Relaxed structures: As2OSe2

In As2OSe2, every As atom was replaced by P or Sb. Each began in the structure of As2OSe2, and the atoms and the lattice relaxed within its symmetry.

P2OSe2 (P4/nmm), held on the lattice of As2OSe2, relaxed in PBE+D3(BJ) (GPAW):
{"group": "P4/nmm", "origin": 2, "cell": {"a": 3.691, "c": 13.571}, "sites": [["O", "2b", 0.25, 0.75, 0.5], ["P", "2c", 0.25, 0.25, 0.424], ["P", "2c", 0.25, 0.25, 0.8475], ["Se", "2c", 0.25, 0.25, 0.1198], ["Se", "2c", 0.25, 0.25, 0.6806]]}
